Relaxed structures: CuGaTi2O6

In CuGaTi2O6, one Ga atom in 4 was replaced by In, Sn or Hg. All runs used one cell of 40 atoms, in which the atoms and the lattice relaxed.

In substituting for Ga in CuGaTi2O6 (R3), 1 in 4, relaxed in PBE (VASP):
{"group": "R3", "cell": {"a": 10.278, "c": 14.094}, "sites": [["Cu", "3a", 0, 0, 0.3843], ["Cu", "9b", 0.1673, 0.3361, 0.7161], ["Ga", "9b", 0.1676, 0.3356, 0.9762], ["In", "3a", 0, 0, 0.6438], ["O", "9b", 0.0019, 0.6642, 0.2432], ["O", "9b", 0.0048, 0.1837, 0.5716], ["O", "9b", 0.0293, 0.3531, 0.0789], ["O", "9b", 0.0303, 0.8529, 0.0822], ["O", "9b", 0.1479, 0.6767, 0.0838], ["O", "9b", 0.1582, 0.1429, 0.7567], ["O", "9b", 0.1612, 0.0026, 0.2393], ["O", "9b", 0.1647, 0.4955, 0.5766], ["Ti", "3a", 0, 0, 0.1457], ["Ti", "3a", 0, 0, 0.859], ["Ti", "9b", 0.0016, 0.4977, 0.1459], ["Ti", "9b", 0.0053, 0.5049, 0.8518]]}

Sn substituting for Ga in CuGaTi2O6 (R3), 1 in 4, spin-polarized, relaxed in PBE (VASP):
{"group": "R3", "cell": {"a": 10.286, "c": 14.12}, "sites": [["Cu", "3a", 0, 0, 0.3879], ["Cu", "9b", 0.166, 0.3366, 0.7182], ["Ga", "9b", 0.1672, 0.8305, 0.9756], ["O", "9b", 0.0027, 0.6721, 0.5761], ["O", "9b", 0.0043, 0.1816, 0.5722], ["O", "9b", 0.0294, 0.8522, 0.0819], ["O", "9b", 0.0309, 0.3539, 0.0786], ["O", "9b", 0.1474, 0.6763, 0.083], ["O", "9b", 0.1567, 0.1412, 0.7561], ["O", "9b", 0.1613, 0.003, 0.2385], ["O", "9b", 0.1638, 0.4959, 0.5767], ["Sn", "3a", 0, 0, 0.6453], ["Ti", "3a", 0, 0, 0.1455], ["Ti", "3a", 0, 0, 0.861], ["Ti", "9b", 0.0026, 0.4985, 0.1464], ["Ti", "9b", 0.0069, 0.505, 0.8502]]}

Hg substituting for Ga in CuGaTi2O6 (R3), 1 in 4, spin-polarized, relaxed in PBE (VASP):
{"group": "R3", "cell": {"a": 10.307, "c": 14.134}, "sites": [["Cu", "3a", 0, 0, 0.3969], ["Cu", "9b", 0.1644, 0.8307, 0.7003], ["Ga", "9b", 0.165, 0.3358, 0.976], ["Hg", "3a", 0, 0, 0.6312], ["O", "9b", 0.0009, 0.6705, 0.5823], ["O", "9b", 0.0062, 0.2035, 0.5734], ["O", "9b", 0.0274, 0.3502, 0.0766], ["O", "9b", 0.0284, 0.8515, 0.0834], ["O", "9b", 0.1488, 0.6766, 0.0889], ["O", "9b", 0.16, 0.0044, 0.2385], ["O", "9b", 0.1611, 0.1495, 0.7621], ["O", "9b", 0.1666, 0.4969, 0.5778], ["Ti", "3a", 0, 0, 0.1459], ["Ti", "3a", 0, 0, 0.8546], ["Ti", "9b", 0.0085, 0.5083, 0.8533], ["Ti", "9b", 0.1599, 0.3342, 0.4779]]}
